Computed properties of Zr2TiNb6 (Fmmm)

Zr2TiNb6 was modelled from TiNb2 (I4/mmm) by replacing 66.7% of the Ti by Zr in an ordered pattern.

We optimised the atoms and lattice with plane-wave r2SCAN, keeping the symmetry. For comparison we relaxed it with PBEsol and the machine-learned potential PET-OMat-S.

Computing times, on virtual CPUs of a shared Intel Xeon server
Method | k-points | One run
r2SCAN | 8×8×8 | 3.2 min on 1 CPU
PBEsol | 8×8×8 | 2.4 min on 1 CPU
PET-OMat-S | n/a | under 1 s on 1 CPU
One run is the wall time to compute the 9-atom cell from scratch, at fixed geometry with those k-points, plus any analysis of its bands, orbitals and charges, which differs between methods.

The density of states is a broadened average over interpolated bands, and can be 20% or more from the value at the Fermi level itself.

The crystal is orthorhombic (Fmmm). Its primitive cell in extended XYZ format, in Å:
9
Lattice="-3.3507 -3.3507 0 1.6753 1.6753 5.0658 -6.7244 3.3737 0" pbc="T T T"
Zr -3.391 -3.311 0
Zr -6.677 -0.025 0
Ti -3.358 0.008 0
Nb -0.027 0.027 3.25
Nb -3.358 0.008 3.252
Nb -6.69 -0.012 3.25
Nb -5.014 1.664 1.816
Nb -1.702 -1.648 1.816
Nb -1.683 1.683 1.814

Formation energy (eV/atom): r2SCAN gives 0.061, PBEsol gives 0.048, PET-OMat-S gives 0.046
Volume per atom (Å³): r2SCAN gives 19.04, PBEsol gives 18.38, PET-OMat-S gives 19.25
Bulk modulus (GPa): PET-OMat-S gives 122
Density of states within 0.4 eV of E_F (states/eV per atom): r2SCAN gives 1.39, PBEsol gives 1.44

It has no band gap in r2SCAN.

At 0 K, r2SCAN finds no imaginary vibration at the zone centre. In r2SCAN it is unstable against its elements.